Relaxed structures from a DFT study of interstitial Cr in CdSe (P63mc)

They can include metastable forms and reference structures, such as a clean host or a free molecule. Learned potentials proposed many of the starting structures, and made any amorphous part.

A periodic cell (Cd24CrSe24, charge +2, net moment 4 μB), relaxed in DD-RSH-CAM:
49
Lattice="8.6326 0 -7.0431 -4.3163 7.476 -7.0431 4.3163 7.476 7.0431" pbc="T T T"
Cr 4.314 7.506 -13.108
Se 4.379 4.863 -7.881
Se 2.081 8.663 -7.903
Se 6.468 8.78 -7.895
Cd 6.243 13.408 -7.184
Cd 2.266 6.19 -7.033
Cd 6.382 6.31 -6.999
Cd -0.085 9.892 -6.999
Cd 4.244 9.876 -7.024
Cd 8.67 9.928 -6.96
Cd 4.39 2.377 -6.92
Se -2.347 6.373 -4.576
Se 8.636 2.496 -4.455
Se 6.681 13.812 -4.53
Se 6.412 6.24 -4.378
Se 2.148 6.304 -4.413
Se 0.053 9.982 -4.374
Se 4.394 9.999 -4.403
Se 4.252 2.501 -4.294
Se 8.708 9.897 -4.318
Cd 4.387 12.508 -3.658
Cd 8.586 5.028 -3.564
Cd -0.026 5.079 -3.647
Cd 6.434 1.335 -3.465
Cd 4.255 5.016 -3.472
Cd 6.507 8.716 -3.469
Cd -2.094 8.824 -3.461
Cd 2.231 8.784 -3.491
Cd 8.669 12.354 -3.45
Cd 0.033 12.455 -3.502
Cd 2.076 1.284 -3.427
Cd 10.865 8.669 -3.397
Se -0.05 5.265 -1.001
Se 4.53 12.354 -1.008
Se 8.406 4.864 -0.93
Se 2.204 8.769 -0.854
Se 4.219 4.912 -0.831
Se 6.556 8.663 -0.829
Se 0.006 12.447 -0.827
Se 1.953 1.152 -0.718
Se 10.983 8.589 -0.674
Cd 2.4 13.465 -0.201
Cd -0.012 2.917 -0.065
Cd 2.171 6.303 0.044
Cd 4.402 9.901 0.026
Cd 6.334 6.203 0.061
Se 2.168 6.212 2.699
Se 6.498 6.281 2.706
Se 4.276 10.034 2.68

A periodic cell (Cd24CrSe24, charge +1, net moment 5 μB), relaxed in DD-RSH-CAM:
49
Lattice="8.6326 0 -7.0431 -4.3163 7.476 -7.0431 4.3163 7.476 7.0431" pbc="T T T"
Cr 4.318 7.503 -13
Se 4.341 4.947 -7.902
Se 2.108 8.7 -7.9
Se 6.47 8.761 -7.905
Cd 2.215 6.225 -7.017
Cd 6.428 6.28 -7.02
Cd -0.048 9.948 -7.005
Cd 4.277 9.906 -7.018
Cd 8.632 9.995 -7.007
Se 8.64 2.439 -4.455
Se 6.537 13.735 -4.45
Se 4.295 2.504 -4.364
Se 6.462 6.218 -4.39
Se -2.19 6.263 -4.446
Se 2.172 6.265 -4.388
Se 8.649 9.941 -4.365
Se 0.037 9.996 -4.364
Se 4.355 9.962 -4.389
Cd 0.01 5.014 -3.582
Cd 8.628 4.968 -3.579
Cd 4.356 12.461 -3.578
Cd 2.151 1.261 -3.469
Cd 6.433 1.277 -3.479
Cd 4.305 4.993 -3.489
Cd 2.193 8.747 -3.489
Cd 6.492 8.698 -3.488
Cd 10.799 8.703 -3.473
Cd -2.093 8.757 -3.485
Cd 8.648 12.406 -3.483
Cd 0.036 12.476 -3.47
Se 8.49 4.893 -0.931
Se -0.014 5.149 -0.933
Se 4.451 12.382 -0.929
Se 2.084 1.21 -0.805
Se 4.266 4.959 -0.848
Se 6.495 8.687 -0.847
Se 10.834 8.68 -0.808
Se 2.157 8.76 -0.848
Se -0.001 12.517 -0.807
Cd -0.021 2.732 -0.108
Cd 10.587 6.1 -0.096
Cd 2.355 13.584 -0.09
Cd 6.404 6.212 0.038
Cd 2.176 6.281 0.041
Cd 4.342 9.915 0.041
Cd 8.645 9.931 0.036
Se 2.176 6.213 2.684
Se 6.502 6.25 2.682
Se 4.307 9.977 2.686

A periodic cell (Cd24CrSe24, net moment 4 μB), relaxed in DD-RSH-CAM:
49
Lattice="8.6326 0 -7.0431 -4.3163 7.476 -7.0431 4.3163 7.476 7.0431" pbc="T T T"
Cd 6.417 8.735 -10.49
Cd 4.15 4.985 -10.375
Se 2.004 8.704 -7.913
Se 6.455 8.82 -7.858
Se 4.432 5 -7.771
Cd -1.036 5.973 -7.313
Cd 4.2 9.884 -7.062
Cd 8.457 2.66 -7.045
Cd 2.29 6.265 -6.97
Cd 6.538 6.351 -6.983
Cd 8.555 10.14 -6.953
Cr -3.16 7.162 -6.4
Se 6.462 13.762 -4.467
Se 4.221 2.519 -4.363
Se 8.56 2.487 -4.389
Se 2.073 6.26 -4.353
Se 4.211 9.896 -4.429
Se -0.095 10.019 -4.352
Se 6.422 6.249 -4.347
Se 8.508 10.012 -4.316
Se -2.331 6.222 -4.197
Cd 4.31 12.436 -3.733
Cd 6.378 1.264 -3.52
Cd -0.085 5.008 -3.514
Cd 4.249 5.011 -3.501
Cd 8.567 4.985 -3.496
Cd 2.045 8.754 -3.465
Cd 10.678 8.763 -3.496
Cd 6.375 8.732 -3.449
Se 5.131 11.954 -1.26
Se 1.983 1.466 -0.932
Se 8.611 4.907 -0.854
Se 4.277 5.005 -0.852
Se -0.005 5.105 -0.879
Se 10.698 8.747 -0.856
Se 6.464 8.576 -0.816
Se 2.029 8.767 -0.823
Se 0.112 12.607 -0.789
Cd 10.762 6.211 -0.08
Cd 4.183 2.527 0.047
Cd 4.277 9.802 0.009
Cd 8.526 9.966 0.035
Cd 6.476 6.119 0.067
Cd 2.157 6.271 0.055
Se 4.198 10.003 2.631
Se 6.417 6.228 2.711
Se 2.096 6.258 2.701
Cd 6.362 8.756 3.483
Cd 4.235 5.017 3.633

A periodic cell (Cd24CrSe24, charge +2, net moment 4 μB), relaxed in HSE06:
49
Lattice="8.6326 0 -7.0431 -4.3163 7.476 -7.0431 4.3163 7.476 7.0431" pbc="T T T"
Cr 4.345 7.463 -13.12
Se 4.367 4.964 -7.895
Se 2.025 8.73 -7.881
Se 6.463 8.816 -7.904
Cd 8.482 2.827 -7.182
Cd 4.258 2.483 -6.96
Cd 2.271 6.271 -6.999
Cd 6.433 6.335 -7.026
Cd 4.231 9.897 -7.035
Cd 8.609 10.078 -6.997
Cd -0.135 9.962 -6.918
Se 6.713 13.807 -4.579
Se 8.621 2.243 -4.532
Se 6.463 6.148 -4.404
Se -2.153 6.224 -4.448
Se 2.199 6.278 -4.378
Se 4.386 9.941 -4.414
Se 8.617 9.917 -4.374
Se 4.215 2.463 -4.317
Se 0.04 10.02 -4.292
Cd 8.639 4.898 -3.658
Cd 0.062 5.001 -3.561
Cd 4.411 12.436 -3.646
Cd 4.295 4.958 -3.47
Cd 6.492 8.628 -3.491
Cd -2.059 8.707 -3.466
Cd 10.769 8.698 -3.507
Cd 2.216 8.758 -3.472
Cd 8.696 12.354 -3.461
Cd 2.072 1.207 -3.397
Cd 6.362 1.268 -3.45
Cd 0.072 12.514 -3.428
Se 8.448 4.86 -1.005
Se 4.573 12.37 -0.997
Se 0.009 5.224 -0.925
Se 6.489 8.66 -0.854
Se 4.225 4.943 -0.829
Se 10.763 8.732 -0.838
Se 2.144 8.84 -0.832
Se 1.946 1.145 -0.671
Se 0.022 12.684 -0.717
Cd 10.471 6.156 -0.199
Cd 2.524 13.508 -0.052
Cd 6.376 6.19 0.024
Cd 4.371 9.922 0.044
Cd 2.203 6.362 0.059
Se 2.188 6.185 2.702
Se 6.551 6.231 2.678
Se 4.296 9.968 2.696
